Monoclinic HfTa2Ge4Si2 from first principles

This crystal was built from Ta3Ge4Si2 (C222; itself made from TaGe2 by substitution) by replacing 33.3% of the Ta by Hf in an ordered pattern.

We optimised the atoms and lattice with plane-wave PBEsol in GPAW, keeping the symmetry. For comparison we relaxed it with the machine-learned potential PET-OMat-S.

Computing times, on virtual CPUs of a shared server
Method | k-points | One run
PBEsol (GPAW) | 8×8×5 | 3.5 min on 2 CPUs
SCAN (VASP) | 8×8×5 | not given
PET-OMat-S | n/a | under 1 s on 1 CPU
One run is the wall time to compute the 9-atom cell from scratch, at fixed geometry with those k-points, plus any analysis of its bands, orbitals and charges, which differs between methods.

The density of states is a broadened average over interpolated bands, and can be 20% or more from the value at the Fermi level itself.

The crystal is monoclinic (P2). Its primitive cell in fractional coordinates:
a, b, c = 4.931, 4.91, 6.767 Å; α, β, γ = 90°, 90°, 120.01°
Si 0.8393 0.1649 0.0035
Si 0.1607 0.8351 0.0035
Ge 0.1559 0.3213 0.6693
Ge 0.3286 0.162 0.3281
Ge 0.6714 0.838 0.3281
Ge 0.8441 0.6787 0.6693
Hf 0.5 0 0.6706
Ta 0.5 0.5 0.9987
Ta 0 0.5 0.3289

At 0 K, PET-OMat-S finds no imaginary vibration in a supercell of 72 atoms. Its PBEsol energy of mixing from Ta3Ge4Si2 and Hf3Ge4Si2 in the C222 structure is −12 meV/atom.

Property | PBEsol | PET-OMat-S
Formation energy (eV/atom) | −0.461 | −0.337
Volume per atom (Å³) | 15.77 | 16.31
Bulk modulus (GPa) | n/a | 149
Density of states within 0.4 eV of E_F (states/eV per atom) | 0.26 | n/a

It has no band gap in PBEsol.